Hexagonal Sr2Ag3AuAl6 from first principles

Sr2Ag3AuAl6 was derived from SrCu2Al3 (P6/mmm) by replacing Cu by Pd, then replacing Pd by Ag, then replacing 25% of the Ag by Au in an ordered pattern.

The geometry is from r2SCAN (our DFT code, 500 eV cutoff) under symmetry constraints. Values from the hybrid HSE06 (our DFT code), PBEsol (our DFT code) and the machine-learned potential PET-OMAD-S follow a separate relaxation.

Computing times, on virtual CPUs of a shared Intel Xeon server
Method | k-points | One run
r2SCAN (our DFT code) | 6×6×4 | 2.7 min on 1 CPU
PBEsol (our DFT code) | 6×6×4 | 68 s on 1 CPU
r2SCAN+SOC (our DFT code) | 6×6×4 | 5.2 min on 6 CPUs
MS-PBEl (VASP) | 6×6×4 | not given
HSE06 (our DFT code) | 6×6×4 | 2.3 min on 6 CPUs
PET-OMAD-S | n/a | under 1 s on 1 CPU
One run is the wall time to compute the 12-atom cell from scratch, at fixed geometry with those k-points, plus any analysis of its bands, orbitals and charges, which differs between methods.

HSE06 tends to make a metal's bands too wide and its moments too large, so a GGA is often nearer to measurement. The density of states is a broadened average over interpolated bands, and can be 20% or more from the value at the Fermi level itself.

Property | r2SCAN | HSE06 | PBEsol | PET-OMAD-S
Formation energy (eV/atom) | −0.375 | −0.352 | −0.373 | −0.352
Volume per atom (Å³) | 20.07 | 20.27 | 19.69 | 19.65
Bulk modulus (GPa) | n/a | 73 | 80 | 75
Density of states within 0.4 eV of E_F (states/eV per atom) | 0.27 | 0.24 | 0.30 | n/a
Shear modulus (GPa) | n/a | 48 | 48 | 43
Debye temperature from elasticity (K) | n/a | 347 | 346 | 328

It has no band gap in r2SCAN, and the states at the Fermi level are mainly Al p. It has none in HSE06 either.

At 0 K, r2SCAN finds no imaginary vibration at the zone centre.

The crystal is hexagonal (P-6m2). Its primitive cell in POSCAR format:
Sr2Ag3AuAl6
1.0
5.6218 0 0
-2.8109 4.8686 0
0 0 8.8014
Al Au Ag Sr
6 1 3 2
Direct
0.5 0.9999 0.2482
0.5 0.9999 0.7518
0.5 0.5 0.2482
0.5 0.5 0.7518
0.0001 0.5 0.2482
0.0001 0.5 0.7518
0.3333 0.6667 0
0.3333 0.6667 0.5
0.6667 0.3333 0
0.6667 0.3333 0.5
0 0 0
0 0 0.5